Relaxed structures: Ba2CuO2F2

Shear strain was applied to Ba2CuO2F2 between [110] and [001]. The strain is the decrease of the right angle between them, in hundredths of a radian. Indices refer to the conventional cell of the ordered crystal (I4/mmm). Only the atoms relaxed in the strained cells.

Ba2CuO2F2 (I4/mmm), relaxed in r2SCAN+D3(BJ) (our DFT code):
{"group": "I4/mmm", "cell": {"a": 3.896, "c": 14.567}, "sites": [["Ba", "4e", 0, 0, 0.3712], ["Cu", "2a", 0, 0, 0], ["F", "4e", 0, 0, 0.1849], ["O", "4c", 0, 0.5, 0]]}

Ba2CuO2F2 (I4/mmm), relaxed in HSE06 (our DFT code):
{"group": "I4/mmm", "cell": {"a": 3.924, "c": 14.596}, "sites": [["Ba", "4e", 0, 0, 0.3723], ["Cu", "2a", 0, 0, 0], ["F", "4e", 0, 0, 0.1851], ["O", "4c", 0, 0.5, 0]]}

Ba2CuO2F2 (I4/mmm), relaxed in WC (SIESTA):
{"group": "I4/mmm", "cell": {"a": 3.907, "c": 14.46}, "sites": [["Ba", "4e", 0, 0, 0.3711], ["Cu", "2a", 0, 0, 0], ["F", "4e", 0, 0, 0.1837], ["O", "4c", 0, 0.5, 0]]}

Ba2CuO2F2 (I4/mmm), +1.8% shear strain between [110] and [001], relaxed in r2SCAN (our DFT code):
{"group": "C2/m", "cell": {"a": 5.528, "b": 5.528, "c": 7.778, "beta": 109.78}, "sites": [["Ba", "4i", 0.1252, 0.5, 0.257], ["Cu", "2a", 0, 0, 0], ["F", "4i", 0.183, 0, 0.37], ["O", "4e", 0.25, 0.25, 0]]}

Ba2CuO2F2 (I4/mmm), +1.8% shear strain between [110] and [001], relaxed in PBEsol (our DFT code):
{"group": "C2/m", "cell": {"a": 5.488, "b": 5.488, "c": 7.708, "beta": 109.82}, "sites": [["Ba", "4i", 0.1252, 0.5, 0.2571], ["Cu", "2a", 0, 0, 0], ["F", "4i", 0.1838, 0, 0.3704], ["O", "4e", 0.25, 0.25, 0]]}

Ba2CuO2F2 (I4/mmm), +1.8% shear strain between [110] and [001], relaxed in r2SCAN+D3(BJ) (our DFT code):
{"group": "C2/m", "cell": {"a": 5.51, "b": 5.51, "c": 7.741, "beta": 109.81}, "sites": [["Ba", "4i", 0.1255, 0.5, 0.2576], ["Cu", "2a", 0, 0, 0], ["F", "4i", 0.1825, 0, 0.3699], ["O", "4e", 0.25, 0.25, 0]]}

Ba2CuO2F2 (I4/mmm), +1.8% shear strain between [110] and [001], relaxed in HSE06 (our DFT code):
{"group": "C2/m", "cell": {"a": 5.55, "b": 5.55, "c": 7.761, "beta": 109.92}, "sites": [["Ba", "4i", 0.1243, 0.5, 0.2554], ["Cu", "2a", 0, 0, 0], ["F", "4i", 0.1842, 0, 0.3703], ["O", "4e", 0.25, 0.25, 0]]}

Ba2CuO2F2 (I4/mmm), +1.8% shear strain between [110] and [001], relaxed in WC (SIESTA):
{"group": "C2/m", "cell": {"a": 5.525, "b": 5.525, "c": 7.694, "beta": 110.01}, "sites": [["Ba", "4i", 0.1253, 0.5, 0.2578], ["Cu", "2a", 0, 0, 0], ["F", "4i", 0.1818, 0, 0.3675], ["O", "4e", 0.25, 0.25, 0]]}

Ba2CuO2F2 (I4/mmm), +3.6% shear strain between [110] and [001], relaxed in r2SCAN (our DFT code):
{"group": "C2/m", "cell": {"a": 5.529, "b": 5.528, "c": 7.732, "beta": 108.87}, "sites": [["Ba", "4i", 0.122, 0.5, 0.2571], ["Cu", "2a", 0, 0, 0], ["F", "4i", 0.181, 0, 0.3701], ["O", "4e", 0.25, 0.25, 0]]}

Ba2CuO2F2 (I4/mmm), +3.6% shear strain between [110] and [001], relaxed in PBEsol (our DFT code):
{"group": "C2/m", "cell": {"a": 5.489, "b": 5.488, "c": 7.662, "beta": 108.91}, "sites": [["Ba", "4i", 0.122, 0.5, 0.2572], ["Cu", "2a", 0, 0, 0], ["F", "4i", 0.1823, 0, 0.3707], ["O", "4e", 0.25, 0.25, 0]]}

Ba2CuO2F2 (I4/mmm), +3.6% shear strain between [110] and [001], relaxed in r2SCAN+D3(BJ) (our DFT code):
{"group": "C2/m", "cell": {"a": 5.511, "b": 5.51, "c": 7.695, "beta": 108.9}, "sites": [["Ba", "4i", 0.1222, 0.5, 0.2577], ["Cu", "2a", 0, 0, 0], ["F", "4i", 0.1802, 0, 0.37], ["O", "4e", 0.25, 0.25, 0]]}

Ba2CuO2F2 (I4/mmm), +3.6% shear strain between [110] and [001], relaxed in HSE06 (our DFT code):
{"group": "C2/m", "cell": {"a": 5.551, "b": 5.55, "c": 7.715, "beta": 109.01}, "sites": [["Ba", "4i", 0.121, 0.5, 0.2555], ["Cu", "2a", 0, 0, 0], ["F", "4i", 0.1833, 0, 0.3705], ["O", "4e", 0.25, 0.25, 0]]}

Ba2CuO2F2 (I4/mmm), +3.6% shear strain between [110] and [001], relaxed in WC (SIESTA):
{"group": "C2/m", "cell": {"a": 5.526, "b": 5.525, "c": 7.648, "beta": 109.1}, "sites": [["Ba", "4i", 0.1218, 0.5, 0.2579], ["Cu", "2a", 0, 0, 0], ["F", "4i", 0.1794, 0, 0.3676], ["O", "4e", 0.25, 0.25, 0]]}

Ba2CuO2F2 (I4/mmm), +5.4% shear strain between [110] and [001], relaxed in r2SCAN (our DFT code):
{"group": "C2/m", "cell": {"a": 5.53, "b": 5.528, "c": 7.686, "beta": 107.96}, "sites": [["Ba", "4i", 0.1188, 0.5, 0.2572], ["Cu", "2a", 0, 0, 0], ["F", "4i", 0.179, 0, 0.3702], ["O", "4e", 0.25, 0.25, 0]]}

Ba2CuO2F2 (I4/mmm), +5.4% shear strain between [110] and [001], relaxed in PBEsol (our DFT code):
{"group": "C2/m", "cell": {"a": 5.49, "b": 5.488, "c": 7.617, "beta": 108.0}, "sites": [["Ba", "4i", 0.1188, 0.5, 0.2573], ["Cu", "2a", 0, 0, 0], ["F", "4i", 0.1808, 0, 0.3708], ["O", "4e", 0.25, 0.25, 0]]}

Ba2CuO2F2 (I4/mmm), +5.4% shear strain between [110] and [001], relaxed in r2SCAN+D3(BJ) (our DFT code):
{"group": "C2/m", "cell": {"a": 5.512, "b": 5.51, "c": 7.65, "beta": 107.99}, "sites": [["Ba", "4i", 0.119, 0.5, 0.2579], ["Cu", "2a", 0, 0, 0], ["F", "4i", 0.1779, 0, 0.3701], ["O", "4e", 0.25, 0.25, 0]]}

Ba2CuO2F2 (I4/mmm), +5.4% shear strain between [110] and [001], relaxed in HSE06 (our DFT code):
{"group": "C2/m", "cell": {"a": 5.552, "b": 5.55, "c": 7.669, "beta": 108.1}, "sites": [["Ba", "4i", 0.1177, 0.5, 0.2555], ["Cu", "2a", 0, 0, 0], ["F", "4i", 0.1823, 0, 0.3707], ["O", "4e", 0.25, 0.25, 0]]}

Ba2CuO2F2 (I4/mmm), +5.4% shear strain between [110] and [001], relaxed in WC (SIESTA):
{"group": "C2/m", "cell": {"a": 5.527, "b": 5.525, "c": 7.603, "beta": 108.19}, "sites": [["Ba", "4i", 0.1183, 0.5, 0.258], ["Cu", "2a", 0, 0, 0], ["F", "4i", 0.1775, 0, 0.3677], ["O", "4e", 0.25, 0.25, 0]]}
